Relaxed structures: NaLiCdTiO4

Biaxial strain was applied to NaLiCdTiO4 in the (001) plane. Positive strain is tensile. Indices refer to the conventional cell of the ordered crystal (I-4). The atoms and the rest of the lattice relaxed, so that the only stress is the imposed one.

NaLiCdTiO4 (I-4), -3% biaxial strain in the (001) plane, relaxed in r2SCAN:
{"group": "I-4", "cell": {"a": 4.858, "c": 8.958}, "sites": [["Cd", "2b", 0, 0, 0.5], ["Li", "2a", 0, 0, 0], ["Na", "2d", 0, 0.5, 0.75], ["O", "8g", 0.196, 0.73, 0.1295], ["Ti", "2c", 0, 0.5, 0.25]]}

NaLiCdTiO4 (I-4), -3% biaxial strain in the (001) plane, relaxed in PBEsol:
{"group": "I-4", "cell": {"a": 4.85, "c": 8.938}, "sites": [["Cd", "2b", 0, 0, 0.5], ["Li", "2a", 0, 0, 0], ["Na", "2d", 0, 0.5, 0.75], ["O", "8g", 0.1966, 0.7292, 0.1291], ["Ti", "2c", 0, 0.5, 0.25]]}

NaLiCdTiO4 (I-4), -1.5% biaxial strain in the (001) plane, relaxed in r2SCAN:
{"group": "I-4", "cell": {"a": 4.934, "c": 8.733}, "sites": [["Cd", "2b", 0, 0, 0.5], ["Li", "2a", 0, 0, 0], ["Na", "2d", 0, 0.5, 0.75], ["O", "8g", 0.1958, 0.7284, 0.1287], ["Ti", "2c", 0, 0.5, 0.25]]}

NaLiCdTiO4 (I-4), -1.5% biaxial strain in the (001) plane, relaxed in PBEsol:
{"group": "I-4", "cell": {"a": 4.925, "c": 8.717}, "sites": [["Cd", "2b", 0, 0, 0.5], ["Li", "2a", 0, 0, 0], ["Na", "2d", 0, 0.5, 0.75], ["O", "8g", 0.1964, 0.7276, 0.1283], ["Ti", "2c", 0, 0.5, 0.25]]}

NaLiCdTiO4 (I-4), +1.5% biaxial strain in the (001) plane, relaxed in r2SCAN:
{"group": "I-4", "cell": {"a": 5.084, "c": 8.243}, "sites": [["Cd", "2b", 0, 0, 0.5], ["Li", "2a", 0, 0, 0], ["Na", "2d", 0, 0.5, 0.75], ["O", "8g", 0.195, 0.7252, 0.1264], ["Ti", "2c", 0, 0.5, 0.25]]}

NaLiCdTiO4 (I-4), +1.5% biaxial strain in the (001) plane, relaxed in PBEsol:
{"group": "I-4", "cell": {"a": 5.075, "c": 8.237}, "sites": [["Cd", "2b", 0, 0, 0.5], ["Li", "2a", 0, 0, 0], ["Na", "2d", 0, 0.5, 0.75], ["O", "8g", 0.1956, 0.7243, 0.126], ["Ti", "2c", 0, 0.5, 0.25]]}

NaLiCdTiO4 (I-4), +3% biaxial strain in the (001) plane, relaxed in r2SCAN:
{"group": "I-4", "cell": {"a": 5.159, "c": 7.985}, "sites": [["Cd", "2b", 0, 0, 0.5], ["Li", "2a", 0, 0, 0], ["Na", "2d", 0, 0.5, 0.75], ["O", "8g", 0.1944, 0.7236, 0.1248], ["Ti", "2c", 0, 0.5, 0.25]]}

NaLiCdTiO4 (I-4), +3% biaxial strain in the (001) plane, relaxed in PBEsol:
{"group": "I-4", "cell": {"a": 5.15, "c": 7.985}, "sites": [["Cd", "2b", 0, 0, 0.5], ["Li", "2a", 0, 0, 0], ["Na", "2d", 0, 0.5, 0.75], ["O", "8g", 0.195, 0.7226, 0.1244], ["Ti", "2c", 0, 0.5, 0.25]]}

NaLiCdTiO4 (I-4), +3% biaxial strain in the (001) plane, other dimensions held, relaxed in r2SCAN:
{"group": "I-4", "cell": {"a": 5.159, "c": 8.494}, "sites": [["Cd", "2b", 0, 0, 0.5], ["Li", "2a", 0, 0, 0], ["Na", "2d", 0, 0.5, 0.75], ["O", "8g", 0.1963, 0.7178, 0.1279], ["Ti", "2c", 0, 0.5, 0.25]]}

NaLiCdTiO4 (I-4), +3% biaxial strain in the (001) plane, other dimensions held, relaxed in PBEsol:
{"group": "I-4", "cell": {"a": 5.15, "c": 8.483}, "sites": [["Cd", "2b", 0, 0, 0.5], ["Li", "2a", 0, 0, 0], ["Na", "2d", 0, 0.5, 0.75], ["O", "8g", 0.197, 0.7169, 0.1275], ["Ti", "2c", 0, 0.5, 0.25]]}
